Relaxed structures: Ag

In pure Ag, one Ag atom in 36 (site 2 of 2) was replaced by Ca or Lu. All runs used one cell of 36 atoms, in which the atoms and the lattice relaxed.

Ca substituting for Ag (site 2 of 2) in Ag (P63/mmc), 1 in 36, relaxed in r2SCAN:
{"group": "P-6m2", "cell": {"a": 8.758, "c": 9.542}, "sites": [["Ag", "1c", "1/3", "2/3", 0], ["Ag", "1e", "2/3", "1/3", 0], ["Ag", "3k", 0.112, 0.2241, 0.5], ["Ag", "3k", 0.1126, 0.5563, 0.5], ["Ag", "3k", 0.4483, 0.2242, 0.5], ["Ag", "6l", 0.3389, 0.0015, 0], ["Ag", "6n", 0.2214, 0.4428, 0.2484], ["Ag", "6n", 0.2273, 0.1136, 0.2569], ["Ag", "6n", 0.5556, 0.1113, 0.251], ["Ca", "1a", 0, 0, 0]]}

Ca substituting for Ag (site 2 of 2) in Ag (P63/mmc), 1 in 36, relaxed in PBEsol:
{"group": "P-6m2", "cell": {"a": 8.649, "c": 9.422}, "sites": [["Ag", "1c", "1/3", "2/3", 0], ["Ag", "1e", "2/3", "1/3", 0], ["Ag", "3k", 0.1119, 0.2237, 0.5], ["Ag", "3k", 0.1123, 0.5561, 0.5], ["Ag", "3k", 0.4481, 0.224, 0.5], ["Ag", "6l", 0.3385, 0.0013, 0], ["Ag", "6n", 0.2216, 0.4431, 0.2488], ["Ag", "6n", 0.227, 0.1135, 0.2564], ["Ag", "6n", 0.5556, 0.1112, 0.2508], ["Ca", "1a", 0, 0, 0]]}

Ca substituting for Ag (site 2 of 2) in Ag (P63/mmc), 1 in 36, relaxed in r2SCAN+D3(BJ):
{"group": "P-6m2", "cell": {"a": 8.683, "c": 9.462}, "sites": [["Ag", "1c", "1/3", "2/3", 0], ["Ag", "1e", "2/3", "1/3", 0], ["Ag", "3k", 0.112, 0.2239, 0.5], ["Ag", "3k", 0.1124, 0.5562, 0.5], ["Ag", "3k", 0.4481, 0.224, 0.5], ["Ag", "6l", 0.3384, 0.0013, 0], ["Ag", "6n", 0.2215, 0.4431, 0.2486], ["Ag", "6n", 0.2269, 0.1135, 0.2563], ["Ag", "6n", 0.5556, 0.1112, 0.2509], ["Ca", "1a", 0, 0, 0]]}

Ca substituting for Ag (site 2 of 2) in Ag (P63/mmc), 1 in 36, relaxed in HSE06:
{"group": "P-6m2", "cell": {"a": 8.84, "c": 9.624}, "sites": [["Ag", "1c", "1/3", "2/3", 0], ["Ag", "1e", "2/3", "1/3", 0], ["Ag", "3k", 0.112, 0.2241, 0.5], ["Ag", "3k", 0.1127, 0.5563, 0.5], ["Ag", "3k", 0.4486, 0.2243, 0.5], ["Ag", "6l", 0.3394, 0.0015, 0], ["Ag", "6n", 0.2213, 0.4426, 0.2484], ["Ag", "6n", 0.2277, 0.1139, 0.2574], ["Ag", "6n", 0.5557, 0.1113, 0.251], ["Ca", "1a", 0, 0, 0]]}

Lu substituting for Ag (site 2 of 2) in Ag (P63/mmc), 1 in 36, relaxed in r2SCAN:
{"group": "P-6m2", "cell": {"a": 8.752, "c": 9.517}, "sites": [["Ag", "1c", "1/3", "2/3", 0], ["Ag", "1e", "2/3", "1/3", 0], ["Ag", "3k", 0.1116, 0.2232, 0.5], ["Ag", "3k", 0.1123, 0.5562, 0.5], ["Ag", "3k", 0.4472, 0.2236, 0.5], ["Ag", "6l", 0.3366, 0.001, 0], ["Ag", "6n", 0.2218, 0.4437, 0.2488], ["Ag", "6n", 0.2256, 0.1128, 0.2544], ["Ag", "6n", 0.5557, 0.1114, 0.2508], ["Lu", "1a", 0, 0, 0]]}

Lu substituting for Ag (site 2 of 2) in Ag (P63/mmc), 1 in 36, relaxed in PBEsol:
{"group": "P-6m2", "cell": {"a": 8.641, "c": 9.408}, "sites": [["Ag", "1c", "1/3", "2/3", 0], ["Ag", "1e", "2/3", "1/3", 0], ["Ag", "3k", 0.1115, 0.2231, 0.5], ["Ag", "3k", 0.1121, 0.556, 0.5], ["Ag", "3k", 0.4473, 0.2236, 0.5], ["Ag", "6l", 0.3366, 0.0009, 0], ["Ag", "6n", 0.2219, 0.4439, 0.2492], ["Ag", "6n", 0.2256, 0.1128, 0.2544], ["Ag", "6n", 0.5557, 0.1113, 0.2507], ["Lu", "1a", 0, 0, 0]]}

Lu substituting for Ag (site 2 of 2) in Ag (P63/mmc), 1 in 36, relaxed in r2SCAN+D3(BJ):
{"group": "P-6m2", "cell": {"a": 8.677, "c": 9.444}, "sites": [["Ag", "1c", "1/3", "2/3", 0], ["Ag", "1e", "2/3", "1/3", 0], ["Ag", "3k", 0.1116, 0.2233, 0.5], ["Ag", "3k", 0.1123, 0.5561, 0.5], ["Ag", "3k", 0.4472, 0.2236, 0.5], ["Ag", "6l", 0.3365, 0.0009, 0], ["Ag", "6n", 0.2219, 0.4438, 0.249], ["Ag", "6n", 0.2255, 0.1127, 0.2543], ["Ag", "6n", 0.5557, 0.1114, 0.2508], ["Lu", "1a", 0, 0, 0]]}

Lu substituting for Ag (site 2 of 2) in Ag (P63/mmc), 1 in 36, relaxed in HSE06:
{"group": "P-6m2", "cell": {"a": 8.83, "c": 9.599}, "sites": [["Ag", "1c", "1/3", "2/3", 0], ["Ag", "1e", "2/3", "1/3", 0], ["Ag", "3k", 0.1116, 0.2232, 0.5], ["Ag", "3k", 0.1124, 0.5562, 0.5], ["Ag", "3k", 0.4473, 0.2237, 0.5], ["Ag", "6l", 0.337, 0.0011, 0], ["Ag", "6n", 0.2217, 0.4433, 0.2486], ["Ag", "6n", 0.2261, 0.1131, 0.2548], ["Ag", "6n", 0.5557, 0.1115, 0.2509], ["Lu", "1a", 0, 0, 0]]}
